Relaxed structures: Ni3Fe

In Ni3Fe, every Fe atom was replaced by Pd or Pt. Each began in the structure of Ni3Fe, and the atoms and the lattice relaxed within its symmetry.

Ni3Fe (R-3m), spin-polarized, relaxed in r2SCAN+rVV10 (VASP):
{"group": "R-3m", "cell": {"a": 2.476, "c": 24.338}, "sites": [["Fe", "3a", 0, 0, 0], ["Ni", "3b", 0, 0, 0.5], ["Ni", "6c", 0, 0, 0.2495]]}

Ni3Pd (R-3m), spin-polarized, relaxed in r2SCAN+rVV10 (VASP):
{"group": "R-3m", "cell": {"a": 2.577, "c": 24.533}, "sites": [["Ni", "3b", 0, 0, 0.5], ["Ni", "6c", 0, 0, 0.245], ["Pd", "3a", 0, 0, 0]]}

Ni3Pt (R-3m), held on the lattice of Ni3Fe, spin-polarized, relaxed in PBEsol (VASP):
{"group": "R-3m", "cell": {"a": 2.46, "c": 24.179}, "sites": [["Ni", "3b", 0, 0, 0.5], ["Ni", "6c", 0, 0, 0.2447], ["Pt", "3a", 0, 0, 0]]}
